Relaxed structures: Mg3Sc9O2

In Mg3Sc9O2, one Mg atom in 6 (site 1 of 2) was replaced by Ni or Zn. All runs used one cell of 28 atoms, in which the atoms and the lattice relaxed.

Mg3Sc9O2 (P-3m1), relaxed in r2SCAN:
{"group": "P-3m1", "cell": {"a": 6.397, "c": 7.842}, "sites": [["Mg", "1a", 0, 0, 0], ["Mg", "2d", "1/3", "2/3", 0.6644], ["O", "2d", "1/3", "2/3", 0.1587], ["Sc", "3e", 0, 0.5, 0], ["Sc", "6i", 0.1698, 0.3395, 0.3273]]}

Mg3Sc9O2 (P-3m1), relaxed in PBEsol:
{"group": "P-3m1", "cell": {"a": 6.335, "c": 7.764}, "sites": [["Mg", "1a", 0, 0, 0], ["Mg", "2d", "1/3", "2/3", 0.335], ["O", "2d", "1/3", "2/3", 0.8402], ["Sc", "3e", 0, 0.5, 0], ["Sc", "6i", 0.17, 0.34, 0.6723]]}

Mg3Sc9O2 (P-3m1), relaxed in r2SCAN+rVV10:
{"group": "P-3m1", "cell": {"a": 6.38, "c": 7.822}, "sites": [["Mg", "1a", 0, 0, 0], ["Mg", "2d", "1/3", "2/3", 0.3355], ["O", "2d", "1/3", "2/3", 0.8411], ["Sc", "3e", 0, 0.5, 0], ["Sc", "6i", 0.1696, 0.3393, 0.6725]]}

Mg3Sc9O2 (P-3m1), relaxed in HSE06:
{"group": "P-3m1", "cell": {"a": 6.399, "c": 7.845}, "sites": [["Mg", "1a", 0, 0, 0], ["Mg", "2d", "1/3", "2/3", 0.3357], ["O", "2d", "1/3", "2/3", 0.8428], ["Sc", "3e", 0, 0.5, 0], ["Sc", "6i", 0.1702, 0.3404, 0.6735]]}

Mg3Sc9O2 (P-3m1), relaxed in HSE12s:
{"group": "P-3m1", "cell": {"a": 6.405, "c": 7.849}, "sites": [["Mg", "1a", 0, 0, 0], ["Mg", "2d", "1/3", "2/3", 0.664], ["O", "2d", "1/3", "2/3", 0.1559], ["Sc", "3e", 0, 0.5, 0], ["Sc", "6i", 0.1701, 0.3401, 0.3263]]}

Ni substituting for Mg (site 1 of 2) in Mg3Sc9O2 (P-3m1), 1 in 6, relaxed in r2SCAN:
{"group": "P-3m1", "cell": {"a": 6.357, "c": 15.509}, "sites": [["Mg", "1b", 0, 0, 0.5], ["Mg", "2d", "1/3", "2/3", 0.3292], ["Mg", "2d", "1/3", "2/3", 0.8319], ["Ni", "1a", 0, 0, 0], ["O", "2d", "1/3", "2/3", 0.0781], ["O", "2d", "1/3", "2/3", 0.5797], ["Sc", "3e", 0, 0.5, 0], ["Sc", "3f", 0, 0.5, 0.5], ["Sc", "6i", 0.1639, 0.3278, 0.1558], ["Sc", "6i", 0.1695, 0.3389, 0.6659]]}

Ni substituting for Mg (site 1 of 2) in Mg3Sc9O2 (P-3m1), 1 in 6, relaxed in PBEsol:
{"group": "P-3m1", "cell": {"a": 6.296, "c": 15.356}, "sites": [["Mg", "1b", 0, 0, 0.5], ["Mg", "2d", "1/3", "2/3", 0.3293], ["Mg", "2d", "1/3", "2/3", 0.8319], ["Ni", "1a", 0, 0, 0], ["O", "2d", "1/3", "2/3", 0.0789], ["O", "2d", "1/3", "2/3", 0.5805], ["Sc", "3e", 0, 0.5, 0], ["Sc", "3f", 0, 0.5, 0.5], ["Sc", "6i", 0.1643, 0.3286, 0.156], ["Sc", "6i", 0.1695, 0.339, 0.6662]]}

Ni substituting for Mg (site 1 of 2) in Mg3Sc9O2 (P-3m1), 1 in 6, relaxed in r2SCAN+rVV10:
{"group": "P-3m1", "cell": {"a": 6.34, "c": 15.464}, "sites": [["Mg", "1b", 0, 0, 0.5], ["Mg", "2d", "1/3", "2/3", 0.3292], ["Mg", "2d", "1/3", "2/3", 0.832], ["Ni", "1a", 0, 0, 0], ["O", "2d", "1/3", "2/3", 0.0784], ["O", "2d", "1/3", "2/3", 0.5799], ["Sc", "3e", 0, 0.5, 0], ["Sc", "3f", 0, 0.5, 0.5], ["Sc", "6i", 0.1638, 0.3276, 0.1558], ["Sc", "6i", 0.1693, 0.3387, 0.666]]}

Ni substituting for Mg (site 1 of 2) in Mg3Sc9O2 (P-3m1), 1 in 6, relaxed in HSE06:
{"group": "P-3m1", "cell": {"a": 6.363, "c": 15.512}, "sites": [["Mg", "1b", 0, 0, 0.5], ["Mg", "2d", "1/3", "2/3", 0.3296], ["Mg", "2d", "1/3", "2/3", 0.832], ["Ni", "1a", 0, 0, 0], ["O", "2d", "1/3", "2/3", 0.0774], ["O", "2d", "1/3", "2/3", 0.5789], ["Sc", "3e", 0, 0.5, 0], ["Sc", "3f", 0, 0.5, 0.5], ["Sc", "6i", 0.1641, 0.3281, 0.1555], ["Sc", "6i", 0.1701, 0.3402, 0.6654]]}

Ni substituting for Mg (site 1 of 2) in Mg3Sc9O2 (P-3m1), 1 in 6, relaxed in HSE12s:
{"group": "P-3m1", "cell": {"a": 6.369, "c": 15.52}, "sites": [["Mg", "1b", 0, 0, 0.5], ["Mg", "2d", "1/3", "2/3", 0.3294], ["Mg", "2d", "1/3", "2/3", 0.832], ["Ni", "1a", 0, 0, 0], ["O", "2d", "1/3", "2/3", 0.0767], ["O", "2d", "1/3", "2/3", 0.5781], ["Sc", "3e", 0, 0.5, 0], ["Sc", "3f", 0, 0.5, 0.5], ["Sc", "6i", 0.1641, 0.3282, 0.1555], ["Sc", "6i", 0.17, 0.34, 0.6653]]}

Zn substituting for Mg (site 1 of 2) in Mg3Sc9O2 (P-3m1), 1 in 6, relaxed in r2SCAN:
{"group": "P-3m1", "cell": {"a": 6.358, "c": 15.607}, "sites": [["Mg", "1b", 0, 0, 0.5], ["Mg", "2d", "1/3", "2/3", 0.3308], ["Mg", "2d", "1/3", "2/3", 0.8324], ["O", "2d", "1/3", "2/3", 0.0782], ["O", "2d", "1/3", "2/3", 0.5797], ["Sc", "3e", 0, 0.5, 0], ["Sc", "3f", 0, 0.5, 0.5], ["Sc", "6i", 0.1674, 0.3348, 0.1604], ["Sc", "6i", 0.1694, 0.3388, 0.6648], ["Zn", "1a", 0, 0, 0]]}

Zn substituting for Mg (site 1 of 2) in Mg3Sc9O2 (P-3m1), 1 in 6, relaxed in PBEsol:
{"group": "P-3m1", "cell": {"a": 6.296, "c": 15.456}, "sites": [["Mg", "1b", 0, 0, 0.5], ["Mg", "2d", "1/3", "2/3", 0.331], ["Mg", "2d", "1/3", "2/3", 0.8327], ["O", "2d", "1/3", "2/3", 0.0788], ["O", "2d", "1/3", "2/3", 0.5803], ["Sc", "3e", 0, 0.5, 0], ["Sc", "3f", 0, 0.5, 0.5], ["Sc", "6i", 0.1674, 0.3349, 0.1604], ["Sc", "6i", 0.1696, 0.3392, 0.665], ["Zn", "1a", 0, 0, 0]]}

Zn substituting for Mg (site 1 of 2) in Mg3Sc9O2 (P-3m1), 1 in 6, relaxed in r2SCAN+rVV10:
{"group": "P-3m1", "cell": {"a": 6.341, "c": 15.564}, "sites": [["Mg", "1b", 0, 0, 0.5], ["Mg", "2d", "1/3", "2/3", 0.3308], ["Mg", "2d", "1/3", "2/3", 0.8325], ["O", "2d", "1/3", "2/3", 0.0783], ["O", "2d", "1/3", "2/3", 0.5798], ["Sc", "3e", 0, 0.5, 0], ["Sc", "3f", 0, 0.5, 0.5], ["Sc", "6i", 0.1672, 0.3345, 0.1604], ["Sc", "6i", 0.1693, 0.3386, 0.6649], ["Zn", "1a", 0, 0, 0]]}

Zn substituting for Mg (site 1 of 2) in Mg3Sc9O2 (P-3m1), 1 in 6, relaxed in HSE06:
{"group": "P-3m1", "cell": {"a": 6.364, "c": 15.619}, "sites": [["Mg", "1b", 0, 0, 0.5], ["Mg", "2d", "1/3", "2/3", 0.3311], ["Mg", "2d", "1/3", "2/3", 0.8324], ["O", "2d", "1/3", "2/3", 0.0778], ["O", "2d", "1/3", "2/3", 0.5789], ["Sc", "3e", 0, 0.5, 0], ["Sc", "3f", 0, 0.5, 0.5], ["Sc", "6i", 0.1682, 0.3364, 0.1606], ["Sc", "6i", 0.1699, 0.3399, 0.6643], ["Zn", "1a", 0, 0, 0]]}

Zn substituting for Mg (site 1 of 2) in Mg3Sc9O2 (P-3m1), 1 in 6, relaxed in HSE12s:
{"group": "P-3m1", "cell": {"a": 6.371, "c": 15.632}, "sites": [["Mg", "1b", 0, 0, 0.5], ["Mg", "2d", "1/3", "2/3", 0.331], ["Mg", "2d", "1/3", "2/3", 0.8322], ["O", "2d", "1/3", "2/3", 0.077], ["O", "2d", "1/3", "2/3", 0.5782], ["Sc", "3e", 0, 0.5, 0], ["Sc", "3f", 0, 0.5, 0.5], ["Sc", "6i", 0.1682, 0.3363, 0.1607], ["Sc", "6i", 0.1697, 0.3395, 0.6642], ["Zn", "1a", 0, 0, 0]]}
